Relaxed structures: Mg2YAg

The outermost plane of Mg on both faces of a (110) film of Mg2YAg was replaced by Cd, In or Hg. The film has 12 atoms in its cell. They relaxed, at the in-plane lattice that an earlier step gave it.

A (110) film of Mg2YAg, about 7 Å thick, relaxed in PBEsol:
12
Lattice="7.0175 0 0 0 4.9621 0 0 0 17.9621" pbc="T T F"
Mg 5.529 0 5.98
Y 3.524 2.481 6.509
Mg 7.012 2.481 6.672
Ag 1.688 0 6.819
Mg 3.541 0 8.981
Y 6.76 0 8.981
Mg 1.776 2.481 8.981
Ag 5.049 2.481 8.981
Ag 1.688 0 11.143
Mg 7.012 2.481 11.291
Y 3.524 2.481 11.453
Mg 5.529 0 11.982

A (110) film of Mg2YAg, about 7 Å thick, relaxed in r2SCAN:
12
Lattice="7.0175 0 0 0 4.9621 0 0 0 17.9621" pbc="T T F"
Mg 5.574 0 5.897
Y 3.529 2.481 6.45
Mg 7.012 2.481 6.654
Ag 1.661 0 6.776
Mg 3.513 0 8.981
Y 6.752 0 8.981
Mg 1.791 2.481 8.981
Ag 5.021 2.481 8.981
Ag 1.661 0 11.186
Mg 7.012 2.481 11.309
Y 3.529 2.481 11.512
Mg 5.574 0 12.065

A (110) film of Mg2YAg, about 7 Å thick, with Cd for the outermost Mg, relaxed in PBEsol:
12
Lattice="7.0175 0 0 0 4.9621 0 0 0 19.0018" pbc="T T F"
Cd 5.423 0 6.745
Y 3.572 2.481 6.99
Mg 7.002 2.481 7.141
Ag 1.718 0 7.352
Mg 3.553 0 9.501
Y 6.794 0 9.501
Mg 1.799 2.481 9.501
Ag 5.055 2.481 9.501
Ag 1.718 0 11.65
Mg 7.002 2.481 11.861
Y 3.572 2.481 12.012
Cd 5.423 0 12.257

A (110) film of Mg2YAg, about 7 Å thick, with Cd for the outermost Mg, relaxed in r2SCAN:
12
Lattice="7.0175 0 0 0 4.9621 0 0 0 19.0018" pbc="T T F"
Cd 5.472 0 6.649
Y 3.582 2.481 6.939
Mg 7.01 2.481 7.117
Ag 1.686 0 7.31
Mg 3.521 0 9.501
Y 6.776 0 9.501
Mg 1.806 2.481 9.501
Ag 5.029 2.481 9.501
Ag 1.686 0 11.692
Mg 7.01 2.481 11.885
Y 3.582 2.481 12.063
Cd 5.472 0 12.353

A (110) film of Mg2YAg, about 7 Å thick, with In for the outermost Mg, relaxed in PBEsol:
12
Lattice="7.0175 0 0 0 4.9621 0 0 0 19.0018" pbc="T T F"
In 5.35 0 6.682
Y 3.581 2.481 6.949
Mg 6.971 2.481 7.147
Ag 1.753 0 7.365
Mg 3.599 0 9.501
Y 6.824 0 9.501
Mg 1.827 2.481 9.501
Ag 5.073 2.481 9.501
Ag 1.753 0 11.637
Mg 6.971 2.481 11.855
Y 3.581 2.481 12.052
In 5.35 0 12.32

A (110) film of Mg2YAg, about 7 Å thick, with In for the outermost Mg, relaxed in r2SCAN:
12
Lattice="7.0175 0 0 0 4.9621 0 0 0 19.0018" pbc="T T F"
In 5.387 0 6.614
Y 3.591 2.481 6.902
Mg 6.975 2.481 7.13
Ag 1.724 0 7.332
Mg 3.574 0 9.501
Y 6.815 0 9.501
Mg 1.84 2.481 9.501
Ag 5.048 2.481 9.501
Ag 1.724 0 11.67
Mg 6.975 2.481 11.872
Y 3.591 2.481 12.1
In 5.387 0 12.387

A (110) film of Mg2YAg, about 7 Å thick, with Hg for the outermost Mg, relaxed in PBEsol:
12
Lattice="7.0175 0 0 0 4.9621 0 0 0 19.0018" pbc="T T F"
Hg 5.367 0 6.829
Y 3.605 2.481 6.957
Mg 6.997 2.481 7.132
Ag 1.734 0 7.365
Mg 3.556 0 9.501
Y 6.797 0 9.501
Mg 1.825 2.481 9.501
Ag 5.048 2.481 9.501
Ag 1.734 0 11.637
Mg 6.997 2.481 11.87
Y 3.605 2.481 12.045
Hg 5.367 0 12.173

A (110) film of Mg2YAg, about 7 Å thick, with Hg for the outermost Mg, relaxed in r2SCAN:
12
Lattice="7.0175 0 0 0 4.9621 0 0 0 19.0018" pbc="T T F"
Hg 5.413 0 6.737
Y 3.618 2.481 6.911
Mg 7.007 2.481 7.104
Ag 1.706 0 7.326
Mg 3.521 0 9.501
Y 6.775 0 9.501
Mg 1.825 2.481 9.501
Ag 5.024 2.481 9.501
Ag 1.706 0 11.675
Mg 7.007 2.481 11.898
Y 3.618 2.481 12.091
Hg 5.413 0 12.265
